Relaxed structures: NbCuTe2

Films of NbCuTe2 with (010) faces were cut to different thicknesses. Each has the bulk's composition, and bare surfaces. The in-plane lattice was held at the bulk's, and all atoms relaxed.

The (010) surface of NbCuTe2 (P21/m), 3.8 Å film, relaxed in r2SCAN:
8
Lattice="7.3123 -0.0543 0 -2.0896 6.4538 0 0 0 14.8834" pbc="T T F"
Te 3.52 3.593 5.494
Te -0.188 5.942 6.388
Cu 4.67 5.378 6.896
Nb 3.184 1.7 7.416
Nb 2.039 4.699 7.467
Cu 0.553 1.022 7.988
Te 5.411 0.458 8.495
Te 1.702 2.807 9.389

The (010) surface of NbCuTe2 (P21/m), 3.8 Å film, relaxed in PBEsol:
8
Lattice="7.2124 0.0004 0 -2.0135 6.3689 0 0 0 14.8834" pbc="T T F"
Te 3.565 3.53 5.519
Te -0.133 5.871 6.385
Cu 4.656 5.355 6.891
Nb 3.127 1.702 7.432
Nb 2.072 4.668 7.451
Cu 0.543 1.015 7.992
Te 5.332 0.498 8.499
Te 1.634 2.839 9.365

The (010) surface of NbCuTe2 (P21/m), 5.7 Å film, relaxed in r2SCAN:
12
Lattice="7.3123 -0.0543 0 -2.0896 6.4538 0 0 0 16.7669" pbc="T T F"
Te 4.227 3.157 6.028
Te 0.02 6.369 6.247
Cu 5.07 5.312 6.93
Nb 2.176 4.638 7.025
Te 5.472 0.263 8.383
Cu 0.837 0.639 8.383
Nb 3.018 2.204 8.383
Te 0.362 3.17 8.383
Nb 2.176 4.638 9.742
Cu 5.07 5.312 9.837
Te 0.02 6.369 10.52
Te 4.227 3.157 10.739

The (010) surface of NbCuTe2 (P21/m), 5.7 Å film, relaxed in PBEsol:
12
Lattice="7.2124 0.0004 0 -2.0135 6.3689 0 0 0 16.7669" pbc="T T F"
Te 4.226 3.104 6.068
Te 0.07 6.337 6.298
Nb 2.198 4.614 7.036
Cu 5.061 5.247 6.981
Te 5.378 0.33 8.383
Cu 0.752 0.691 8.383
Nb 2.984 2.15 8.383
Te 0.341 3.208 8.383
Nb 2.198 4.614 9.731
Cu 5.061 5.247 9.786
Te 0.07 6.337 10.469
Te 4.226 3.104 10.699

The (010) surface of NbCuTe2 (P21/m), 7.5 Å film, relaxed in r2SCAN:
16
Lattice="7.3123 -0.0543 0 -2.0896 6.4538 0 0 0 18.6503" pbc="T T F"
Te 4.062 3.022 5.839
Te -0.054 6.1 6.231
Cu 4.915 5.175 6.769
Nb 2.122 4.393 7.049
Cu 0.621 0.503 8.234
Te 5.306 0.034 8.31
Nb 3.002 2.037 8.322
Te 0.447 3.06 8.644
Te 4.775 3.339 10.006
Nb 2.221 4.362 10.328
Te -0.084 6.366 10.34
Cu 4.601 5.896 10.416
Nb 3.1 2.007 11.602
Cu 0.308 1.224 11.882
Te 5.277 0.3 12.42
Te 1.161 3.377 12.812

The (010) surface of NbCuTe2 (P21/m), 7.5 Å film, relaxed in PBEsol:
16
Lattice="7.2124 0.0004 0 -2.0135 6.3689 0 0 0 18.6503" pbc="T T F"
Te 4.098 2.972 5.923
Te 0.019 6.082 6.292
Cu 4.918 5.138 6.829
Nb 2.157 4.375 7.071
Te 5.221 0.087 8.347
Cu 0.575 0.546 8.257
Nb 2.978 1.99 8.343
Te 0.449 3.077 8.641
Te 4.75 3.292 10.009
Nb 2.221 4.38 10.307
Te -0.022 6.282 10.303
Cu 4.623 5.823 10.393
Nb 3.042 1.994 11.58
Cu 0.281 1.231 11.821
Te 5.18 0.287 12.359
Te 1.101 3.397 12.727
